Relaxed structures: Ge2InSbTe5

In Ge2InSbTe5, one Ge atom in 8 (site 1 of 2) was replaced by B or Al. All runs used one cell of 36 atoms, in which the atoms and the lattice relaxed.

B substituting for Ge (site 1 of 2) in Ge2InSbTe5 (P3m1), 1 in 8, relaxed in rVV10:
{"group": "P3m1", "cell": {"a": 8.604, "c": 17.607}, "sites": [["B", "1a", 0, 0, 0.6082], ["Ge", "1a", 0, 0, 0.3396], ["Ge", "3d", 0.0043, 0.5021, 0.3409], ["Ge", "3d", 0.5091, 0.0182, 0.6711], ["In", "1c", "2/3", "1/3", 0.8785], ["In", "3d", 0.1679, 0.3359, 0.885], ["Sb", "1b", "1/3", "2/3", 0.1103], ["Sb", "3d", 0.333, 0.1665, 0.1123], ["Te", "1a", 0, 0, 0.9943], ["Te", "1b", "1/3", "2/3", 0.4265], ["Te", "1b", "1/3", "2/3", 0.7909], ["Te", "1c", "2/3", "1/3", 0.2123], ["Te", "1c", "2/3", "1/3", 0.5828], ["Te", "3d", 0.148, 0.2961, 0.5913], ["Te", "3d", 0.1677, 0.3354, 0.2123], ["Te", "3d", 0.3323, 0.1661, 0.7896], ["Te", "3d", 0.3345, 0.1673, 0.4204], ["Te", "3d", 0.5018, 0.0036, 0.9957]]}

Al substituting for Ge (site 1 of 2) in Ge2InSbTe5 (P3m1), 1 in 8, relaxed in rVV10:
{"group": "P3m1", "cell": {"a": 8.614, "c": 17.548}, "sites": [["Al", "1a", 0, 0, 0.6623], ["Ge", "1a", 0, 0, 0.3389], ["Ge", "3d", 0.0004, 0.5002, 0.341], ["Ge", "3d", 0.5025, 0.0049, 0.6665], ["In", "1c", "2/3", "1/3", 0.8753], ["In", "3d", 0.1676, 0.3352, 0.8842], ["Sb", "1b", "1/3", "2/3", 0.1063], ["Sb", "3d", 0.3322, 0.1661, 0.1126], ["Te", "1a", 0, 0, 0.9948], ["Te", "1b", "1/3", "2/3", 0.4224], ["Te", "1b", "1/3", "2/3", 0.7911], ["Te", "1c", "2/3", "1/3", 0.2123], ["Te", "1c", "2/3", "1/3", 0.5812], ["Te", "3d", 0.164, 0.3279, 0.5876], ["Te", "3d", 0.1674, 0.3347, 0.2119], ["Te", "3d", 0.3172, 0.1586, 0.7853], ["Te", "3d", 0.3319, 0.1659, 0.422], ["Te", "3d", 0.5009, 0.0018, 0.9941]]}
